Relaxed structures: In3AlAs2Sb2

In In3AlAs2Sb2, every Sb atom was replaced by P or Bi. Each began in the structure of In3AlAs2Sb2, and the atoms and the lattice relaxed within its symmetry.

In3AlAs2Sb2 (P3m1), relaxed in mBEEF (VASP):
{"group": "P3m1", "cell": {"a": 4.389, "c": 14.471}, "sites": [["Al", "1b", "1/3", "2/3", 0.0012], ["As", "1b", "1/3", "2/3", 0.1716], ["As", "1c", "2/3", "1/3", 0.9538], ["In", "1b", "1/3", "2/3", 0.5011], ["In", "1c", "2/3", "1/3", 0.2312], ["In", "1c", "2/3", "1/3", 0.7702], ["Sb", "1b", "1/3", "2/3", 0.6953], ["Sb", "1c", "2/3", "1/3", 0.4266]]}

In3AlAs2Sb2 (P3m1), relaxed in HSE06 (our DFT code):
{"group": "P3m1", "cell": {"a": 4.388, "c": 14.491}, "sites": [["Al", "1b", "1/3", "2/3", 0.001], ["As", "1b", "1/3", "2/3", 0.1717], ["As", "1c", "2/3", "1/3", 0.9541], ["In", "1b", "1/3", "2/3", 0.5012], ["In", "1c", "2/3", "1/3", 0.2308], ["In", "1c", "2/3", "1/3", 0.7709], ["Sb", "1b", "1/3", "2/3", 0.6953], ["Sb", "1c", "2/3", "1/3", 0.426]]}

In3AlAs2Sb2 (P3m1), relaxed in HISS (our DFT code):
{"group": "P3m1", "cell": {"a": 4.361, "c": 14.388}, "sites": [["Al", "1b", "1/3", "2/3", 0.0011], ["As", "1b", "1/3", "2/3", 0.1721], ["As", "1c", "2/3", "1/3", 0.9535], ["In", "1b", "1/3", "2/3", 0.5011], ["In", "1c", "2/3", "1/3", 0.2315], ["In", "1c", "2/3", "1/3", 0.7702], ["Sb", "1b", "1/3", "2/3", 0.6952], ["Sb", "1c", "2/3", "1/3", 0.4264]]}

In3AlAs2P2 (P3m1), relaxed in mBEEF (VASP):
{"group": "P3m1", "cell": {"a": 4.159, "c": 13.727}, "sites": [["Al", "1b", "1/3", "2/3", 0.9995], ["As", "1b", "1/3", "2/3", 0.1788], ["As", "1c", "2/3", "1/3", 0.9446], ["In", "1b", "1/3", "2/3", 0.5009], ["In", "1c", "2/3", "1/3", 0.251], ["In", "1c", "2/3", "1/3", 0.7511], ["P", "1b", "1/3", "2/3", 0.6876], ["P", "1c", "2/3", "1/3", 0.4374]]}

In3AlAs2P2 (P3m1), relaxed in HSE06 (our DFT code):
{"group": "P3m1", "cell": {"a": 4.161, "c": 13.682}, "sites": [["Al", "1b", "1/3", "2/3", 0.9995], ["As", "1b", "1/3", "2/3", 0.1794], ["As", "1c", "2/3", "1/3", 0.9446], ["In", "1b", "1/3", "2/3", 0.5005], ["In", "1c", "2/3", "1/3", 0.251], ["In", "1c", "2/3", "1/3", 0.7507], ["P", "1b", "1/3", "2/3", 0.6876], ["P", "1c", "2/3", "1/3", 0.4376]]}

In3AlAs2Bi2 (P3m1), unstable to distortion according to a learned potential, relaxed in mBEEF (VASP):
{"group": "P3m1", "cell": {"a": 4.441, "c": 14.788}, "sites": [["Al", "1b", "1/3", "2/3", 0.0017], ["As", "1b", "1/3", "2/3", 0.1686], ["As", "1c", "2/3", "1/3", 0.9572], ["Bi", "1b", "1/3", "2/3", 0.6973], ["Bi", "1c", "2/3", "1/3", 0.422], ["In", "1b", "1/3", "2/3", 0.5022], ["In", "1c", "2/3", "1/3", 0.2242], ["In", "1c", "2/3", "1/3", 0.7778]]}

In3AlAs2Bi2 (P3m1), unstable to distortion according to a learned potential, relaxed in HSE06 (our DFT code):
{"group": "P3m1", "cell": {"a": 4.447, "c": 14.763}, "sites": [["Al", "1b", "1/3", "2/3", 0.0015], ["As", "1b", "1/3", "2/3", 0.1694], ["As", "1c", "2/3", "1/3", 0.9573], ["Bi", "1b", "1/3", "2/3", 0.6971], ["Bi", "1c", "2/3", "1/3", 0.4221], ["In", "1b", "1/3", "2/3", 0.5015], ["In", "1c", "2/3", "1/3", 0.2249], ["In", "1c", "2/3", "1/3", 0.7773]]}

In3AlAs2Bi2 (P3m1), unstable to distortion according to a learned potential, relaxed in HISS (our DFT code):
{"group": "P3m1", "cell": {"a": 4.417, "c": 14.68}, "sites": [["Al", "1b", "1/3", "2/3", 0.0021], ["As", "1b", "1/3", "2/3", 0.1698], ["As", "1c", "2/3", "1/3", 0.956], ["Bi", "1b", "1/3", "2/3", 0.6967], ["Bi", "1c", "2/3", "1/3", 0.4228], ["In", "1b", "1/3", "2/3", 0.5014], ["In", "1c", "2/3", "1/3", 0.2263], ["In", "1c", "2/3", "1/3", 0.7759]]}

In3AlAs2Bi2 (P3m1), held on the lattice of In3AlAs2Sb2, relaxed in mBEEF (VASP):
{"group": "P3m1", "cell": {"a": 4.389, "c": 14.479}, "sites": [["Al", "1b", "1/3", "2/3", 0.0009], ["As", "1b", "1/3", "2/3", 0.1695], ["As", "1c", "2/3", "1/3", 0.958], ["Bi", "1b", "1/3", "2/3", 0.6969], ["Bi", "1c", "2/3", "1/3", 0.4221], ["In", "1b", "1/3", "2/3", 0.5016], ["In", "1c", "2/3", "1/3", 0.2249], ["In", "1c", "2/3", "1/3", 0.7772]]}

In3AlAs2Bi2 (P3m1), held on the lattice of In3AlAs2Sb2, relaxed in HSE06 (our DFT code):
{"group": "P3m1", "cell": {"a": 4.388, "c": 14.492}, "sites": [["Al", "1b", "1/3", "2/3", 0.0007], ["As", "1b", "1/3", "2/3", 0.1696], ["As", "1c", "2/3", "1/3", 0.9584], ["Bi", "1b", "1/3", "2/3", 0.697], ["Bi", "1c", "2/3", "1/3", 0.4216], ["In", "1b", "1/3", "2/3", 0.5016], ["In", "1c", "2/3", "1/3", 0.2244], ["In", "1c", "2/3", "1/3", 0.7777]]}
